Relaxed structures: AgCd2GaSe4

Films of AgCd2GaSe4 with (010) faces were cut to different thicknesses. Each has the bulk's composition, and bare surfaces. Indices refer to the conventional cell of the ordered crystal (Cm). The in-plane lattice was held at the bulk's, and all atoms relaxed.

AgCd2GaSe4 (Cm), relaxed in HSE06:
{"group": "Cm", "cell": {"a": 15.498, "b": 4.205, "c": 7.443, "beta": 116.33}, "sites": [["Ag", "2a", 0.0011, 0, 0.0045], ["Cd", "2a", 0.2366, 0, 0.8926], ["Cd", "2a", 0.2558, 0.5, 0.4375], ["Ga", "2a", 0.4969, 0, 0.4686], ["Se", "2a", 0.043, 0, 0.6841], ["Se", "2a", 0.0658, 0.5, 0.2406], ["Se", "2a", 0.3119, 0.5, 0.8192], ["Se", "2a", 0.32, 0, 0.3061]]}

The (010) surface of AgCd2GaSe4 (Cm), 4.2 Å film, relaxed in HSE06:
16
Lattice="13.9014 -0.0041 0 -0.3013 7.4394 0 0 0 15.0884" pbc="T T F"
Se 9.241 3.635 5.649
Se 13.02 1.344 6.312
Se 5.909 1.144 6.586
Cd 10.438 1.656 6.7
Se 2.311 3.538 6.837
Ag 7.101 3.509 7.076
Ga -0.012 3.273 7.285
Cd 10.394 5.111 7.352
Cd 3.594 1.394 7.737
Ga 6.788 6.991 7.803
Ag -0.001 7.231 8.013
Se 9.111 7.255 8.251
Cd 3.337 5.378 8.389
Se 12.709 4.862 8.502
Se 5.918 5.066 8.777
Se 2.139 7.357 9.439

The (010) surface of AgCd2GaSe4 (Cm), 4.2 Å film, relaxed in PBEsol:
16
Lattice="13.7702 -0.0004 0 -0.2967 7.3008 0 0 0 15.0884" pbc="T T F"
Se 9.102 3.56 5.693
Se 12.846 1.296 6.233
Se 5.915 1.177 6.635
Se 2.316 3.439 6.738
Cd 10.301 1.605 6.772
Ga 0.001 3.183 7.24
Ag 7.052 3.538 7.166
Cd 10.324 4.995 7.37
Cd 3.587 1.345 7.718
Ga 6.737 6.834 7.848
Ag 0.019 7.189 7.922
Cd 3.268 5.256 8.317
Se 9.053 7.089 8.35
Se 12.652 4.827 8.453
Se 5.813 4.946 8.856
Se 2.068 7.21 9.395

The (010) surface of AgCd2GaSe4 (Cm), 4.2 Å film, relaxed in r2SCAN:
16
Lattice="13.8769 -0.034 0 -0.3168 7.4056 0 0 0 15.0884" pbc="T T F"
Se 9.198 3.594 5.637
Se 12.965 1.295 6.276
Se 5.928 1.139 6.632
Cd 10.387 1.622 6.721
Se 2.303 3.497 6.805
Ag 7.11 3.535 7.117
Ga -0.018 3.238 7.256
Cd 10.376 5.058 7.34
Cd 3.596 1.372 7.748
Ga 6.762 6.924 7.833
Ag 0.013 7.254 7.972
Se 9.083 7.182 8.283
Cd 3.29 5.342 8.367
Se 12.708 4.825 8.457
Se 5.868 5.015 8.812
Se 2.102 7.313 9.451

The (010) surface of AgCd2GaSe4 (Cm), 6.3 Å film, relaxed in HSE06:
24
Lattice="13.9014 -0.0041 0 -0.3013 7.4394 0 0 0 17.1767" pbc="T T F"
Se 12.93 1.055 6.187
Se 9.543 4.089 6.167
Se 2.339 3.533 6.353
Se 6.197 1.112 6.485
Cd 10.468 1.815 6.795
Cd 3.703 1.345 6.886
Ga 0.153 2.936 6.965
Ag 7.115 3.535 6.958
Ga 6.781 0.102 8.588
Se 9.334 0.164 8.588
Ag 13.651 0.192 8.588
Se 13.016 4.343 8.588
Cd 3.193 4.887 8.588
Cd 9.606 4.918 8.588
Se 5.829 5.174 8.588
Se 2.102 7.291 8.588
Ga 0.153 2.936 10.212
Ag 7.115 3.535 10.219
Cd 3.703 1.345 10.291
Cd 10.468 1.815 10.381
Se 6.197 1.112 10.692
Se 2.339 3.533 10.824
Se 12.93 1.055 10.99
Se 9.543 4.089 11.01

The (010) surface of AgCd2GaSe4 (Cm), 6.3 Å film, relaxed in PBEsol:
24
Lattice="13.7702 -0.0004 0 -0.2967 7.3008 0 0 0 17.1767" pbc="T T F"
Se 12.799 0.979 6.208
Se 9.457 4.003 6.15
Se 2.295 3.486 6.358
Se 6.163 1.147 6.486
Cd 10.369 1.754 6.836
Cd 3.689 1.355 6.941
Ga 0.125 2.868 7.017
Ag 7.112 3.491 7.065
Ga 6.723 0.13 8.588
Se 9.254 0.105 8.588
Ag 13.54 0.265 8.588
Se 12.832 4.335 8.588
Cd 9.517 4.742 8.588
Cd 3.137 4.76 8.588
Se 5.753 5.071 8.588
Se 2.064 7.153 8.588
Ag 7.112 3.491 10.111
Cd 3.689 1.355 10.236
Ga 0.125 2.868 10.16
Cd 10.369 1.754 10.341
Se 6.163 1.147 10.691
Se 2.295 3.486 10.819
Se 12.799 0.979 10.969
Se 9.457 4.003 11.026

The (010) surface of AgCd2GaSe4 (Cm), 6.3 Å film, relaxed in r2SCAN:
24
Lattice="13.8769 -0.034 0 -0.3168 7.4056 0 0 0 17.1767" pbc="T T F"
Se 12.897 0.999 6.175
Se 9.536 4.054 6.152
Se 2.311 3.506 6.353
Se 6.197 1.12 6.493
Cd 10.446 1.781 6.81
Cd 3.703 1.34 6.916
Ga 0.134 2.904 6.979
Ag 7.144 3.517 7.042
Ga 6.777 0.098 8.588
Se 9.32 0.122 8.588
Ag 13.601 0.21 8.588
Se 12.959 4.291 8.588
Cd 3.15 4.844 8.588
Cd 9.59 4.842 8.588
Se 5.784 5.149 8.588
Se 2.054 7.244 8.588
Ag 7.144 3.517 10.135
Ga 0.134 2.904 10.198
Cd 3.703 1.34 10.261
Cd 10.446 1.781 10.367
Se 6.197 1.12 10.683
Se 2.311 3.506 10.824
Se 12.897 0.999 11.001
Se 9.536 4.054 11.025

The (010) surface of AgCd2GaSe4 (Cm), 8.4 Å film, relaxed in HSE06:
32
Lattice="13.9014 -0.0041 0 -0.3013 7.4394 0 0 0 19.2651" pbc="T T F"
Se 9.58 3.895 5.898
Se 12.98 1.202 6.247
Se 6.156 1.09 6.535
Se 2.271 3.597 6.487
Cd 10.441 1.677 6.773
Ag 7.244 3.464 6.886
Cd 3.718 1.504 7.155
Ga 0.073 3.076 7.188
Cd 10.115 4.829 8.224
Ag 13.76 0.139 8.527
Se 5.846 5.025 8.481
Ga 6.569 7.327 8.456
Se 9.092 7.37 8.473
Cd 3.191 5.008 8.565
Se 12.976 4.69 8.656
Se 2.191 7.405 8.811
Se 9.292 3.684 10.454
Se 6.176 0.972 10.609
Cd 10.292 1.286 10.7
Ag 6.658 3.86 10.738
Se 12.947 1.303 10.784
Ga 13.67 3.605 10.809
Se 2.292 3.652 10.792
Cd 3.315 1.112 11.041
Cd 10.518 5.222 12.11
Ga 6.873 6.794 12.077
Ag 0.142 7.186 12.379
Cd 3.34 5.399 12.492
Se 12.956 4.808 12.73
Se 9.071 7.315 12.778
Se 5.878 4.924 13.018
Se 2.78 0.177 13.367

The (010) surface of AgCd2GaSe4 (Cm), 8.4 Å film, relaxed in PBEsol:
32
Lattice="13.7702 -0.0004 0 -0.2967 7.3008 0 0 0 19.2651" pbc="T T F"
Se 9.482 3.852 5.908
Se 12.804 1.131 6.229
Se 2.231 3.507 6.5
Se 6.121 1.115 6.561
Cd 10.304 1.652 6.829
Ag 7.245 3.399 6.991
Cd 3.705 1.488 7.229
Ga 0.056 2.95 7.26
Cd 10.078 4.71 8.243
Ag 13.633 0.258 8.498
Se 5.797 4.904 8.499
Ga 6.502 7.217 8.494
Se 9.012 7.203 8.497
Se 12.858 4.683 8.641
Cd 3.156 4.873 8.571
Se 2.138 7.247 8.825
Se 9.171 3.596 10.44
Se 6.121 1.032 10.624
Cd 10.189 1.222 10.694
Se 12.83 1.253 10.766
Se 2.275 3.553 10.768
Ga 13.535 3.566 10.771
Ag 6.6 3.908 10.767
Cd 3.342 1.059 11.022
Cd 10.442 5.138 12.036
Ga 6.793 6.6 12.005
Ag 0.212 7.049 12.274
Cd 3.271 5.302 12.436
Se 12.858 4.765 12.704
Se 8.968 7.157 12.765
Se 5.77 4.782 13.036
Se 2.745 0.202 13.357

The (010) surface of AgCd2GaSe4 (Cm), 8.4 Å film, relaxed in r2SCAN:
32
Lattice="13.8769 -0.034 0 -0.3168 7.4056 0 0 0 19.2651" pbc="T T F"
Se 9.575 3.871 5.88
Se 12.923 1.141 6.227
Se 2.243 3.553 6.485
Se 6.159 1.098 6.568
Cd 10.392 1.65 6.794
Ag 7.292 3.439 6.961
Cd 3.722 1.501 7.203
Ga 0.056 3.019 7.2
Cd 10.126 4.77 8.221
Ag 13.719 0.197 8.528
Se 5.808 4.984 8.464
Ga 6.539 7.283 8.477
Se 9.057 7.293 8.479
Se 12.958 4.649 8.637
Cd 3.15 4.961 8.566
Se 2.146 7.356 8.827
Se 9.243 3.636 10.438
Se 6.178 0.963 10.628
Cd 10.247 1.241 10.7
Ag 6.623 3.917 10.737
Se 12.905 1.265 10.801
Se 2.277 3.607 10.786
Ga 13.636 3.563 10.788
Cd 3.346 1.084 11.044
Cd 10.502 5.186 12.062
Ga 6.836 6.705 12.065
Ag 0.195 7.159 12.304
Cd 3.295 5.37 12.471
Se 12.939 4.784 12.698
Se 9.024 7.239 12.78
Se 5.827 4.861 13.038
Se 2.795 0.185 13.385

The (010) surface of AgCd2GaSe4 (Cm), 10.4 Å film, relaxed in HSE06:
40
Lattice="13.9014 -0.0041 0 -0.3013 7.4394 0 0 0 21.3534" pbc="T T F"
Se 9.649 4.017 6.039
Se 12.938 1.175 6.186
Se 2.272 3.568 6.378
Se 6.241 1.17 6.596
Cd 10.445 1.742 6.822
Cd 3.751 1.486 6.988
Ag 7.29 3.553 6.951
Ga 0.099 3.017 7.117
Ag 13.743 0.016 8.417
Cd 10.083 4.903 8.403
Se 9.374 0.012 8.529
Cd 3.229 4.936 8.49
Se 5.863 5.104 8.503
Se 2.172 7.313 8.528
Ga 6.551 7.407 8.567
Se 13.018 4.585 8.664
Cd 3.449 0.979 10.677
Se 6.158 1.123 10.677
Se 12.926 1.158 10.677
Cd 10.265 1.365 10.677
Ga -0.101 3.404 10.677
Se 2.365 3.517 10.677
Ag 6.716 3.834 10.677
Se 9.395 3.824 10.677
Se 13.018 4.585 12.69
Se 9.374 0.012 12.825
Se 2.172 7.313 12.826
Ga 6.551 7.407 12.786
Ag 13.743 0.016 12.936
Cd 3.229 4.936 12.864
Se 5.863 5.104 12.851
Cd 10.083 4.903 12.95
Ga 0.099 3.017 14.237
Cd 3.751 1.486 14.366
Ag 7.29 3.553 14.402
Cd 10.445 1.742 14.531
Se 6.241 1.17 14.757
Se 2.272 3.568 14.975
Se 12.938 1.175 15.167
Se 9.649 4.017 15.314

The (010) surface of AgCd2GaSe4 (Cm), 10.4 Å film, relaxed in PBEsol:
40
Lattice="13.7702 -0.0004 0 -0.2967 7.3008 0 0 0 21.3534" pbc="T T F"
Se 9.562 3.983 6.061
Se 12.741 1.118 6.194
Se 2.223 3.481 6.408
Se 6.211 1.166 6.624
Cd 10.28 1.715 6.896
Cd 3.748 1.485 7.074
Ag 7.31 3.45 7.069
Ga 0.072 2.899 7.204
Ag 13.64 0.183 8.414
Cd 10.092 4.768 8.438
Cd 3.195 4.801 8.505
Se 5.811 4.951 8.512
Se 2.133 7.161 8.545
Ga 6.492 7.255 8.599
Se 9 7.266 8.565
Se 12.908 4.608 8.666
Cd 3.424 0.943 10.677
Se 6.092 1.141 10.677
Se 12.794 1.148 10.677
Cd 10.143 1.341 10.677
Ga -0.121 3.402 10.677
Se 2.342 3.445 10.677
Ag 6.611 3.756 10.677
Se 9.246 3.763 10.677
Se 12.908 4.608 12.687
Cd 3.195 4.801 12.849
Se 5.811 4.951 12.841
Se 2.133 7.161 12.808
Ga 6.492 7.255 12.755
Se 9 7.266 12.789
Ag 13.64 0.183 12.94
Cd 10.092 4.768 12.916
Ga 0.072 2.899 14.149
Cd 3.748 1.485 14.28
Ag 7.31 3.45 14.285
Cd 10.28 1.715 14.458
Se 6.211 1.166 14.729
Se 2.223 3.481 14.946
Se 12.741 1.118 15.159
Se 9.562 3.983 15.293

The (010) surface of AgCd2GaSe4 (Cm), 10.4 Å film, relaxed in r2SCAN:
40
Lattice="13.8769 -0.034 0 -0.3168 7.4056 0 0 0 21.3534" pbc="T T F"
Se 9.639 4.004 6.033
Se 12.869 1.135 6.161
Se 2.242 3.526 6.383
Se 6.248 1.169 6.623
Cd 10.383 1.72 6.847
Cd 3.761 1.487 7.033
Ga 0.077 2.968 7.136
Ag 7.339 3.518 7.054
Ag 13.715 0.081 8.396
Cd 10.114 4.846 8.41
Cd 3.197 4.884 8.496
Se 5.83 5.054 8.511
Se 2.133 7.259 8.527
Se 9.042 7.376 8.541
Ga 6.528 7.35 8.579
Se 13.001 4.552 8.663
Cd 3.442 0.942 10.677
Se 6.145 1.108 10.677
Se 12.889 1.117 10.677
Cd 10.226 1.345 10.677
Ga -0.116 3.394 10.677
Se 2.349 3.473 10.677
Ag 6.677 3.783 10.677
Se 9.352 3.798 10.677
Se 13.001 4.552 12.69
Se 5.83 5.054 12.843
Se 2.133 7.259 12.826
Ga 6.528 7.35 12.775
Se 9.042 7.376 12.813
Cd 10.114 4.846 12.944
Cd 3.197 4.884 12.858
Ag 13.715 0.081 12.957
Ga 0.077 2.968 14.218
Cd 3.761 1.487 14.321
Ag 7.339 3.518 14.299
Cd 10.383 1.72 14.506
Se 6.248 1.169 14.731
Se 2.242 3.526 14.97
Se 12.869 1.135 15.193
Se 9.639 4.004 15.321
